Relaxed structures: AgNiPCl

In AgNiPCl, every P atom was replaced by As or Sb. Each began in the structure of AgNiPCl, and the atoms and the lattice relaxed within its symmetry.

AgNiAsCl (R3m), unstable to distortion according to a learned potential, relaxed in PBEsol (VASP):
{"group": "R3m", "cell": {"a": 3.264, "c": 22.548}, "sites": [["Ag", "3a", 0, 0, 0.1596], ["As", "3a", 0, 0, 0.2687], ["Cl", "3a", 0, 0, 0.7334], ["Ni", "3a", 0, 0, 0.9942]]}

AgNiAsCl (R3m), held on the lattice of AgNiPCl, relaxed in PBEsol (VASP):
{"group": "R3m", "cell": {"a": 3.199, "c": 22.107}, "sites": [["Ag", "3a", 0, 0, 0.1586], ["As", "3a", 0, 0, 0.2679], ["Cl", "3a", 0, 0, 0.7341], ["Ni", "3a", 0, 0, 0.9952]]}
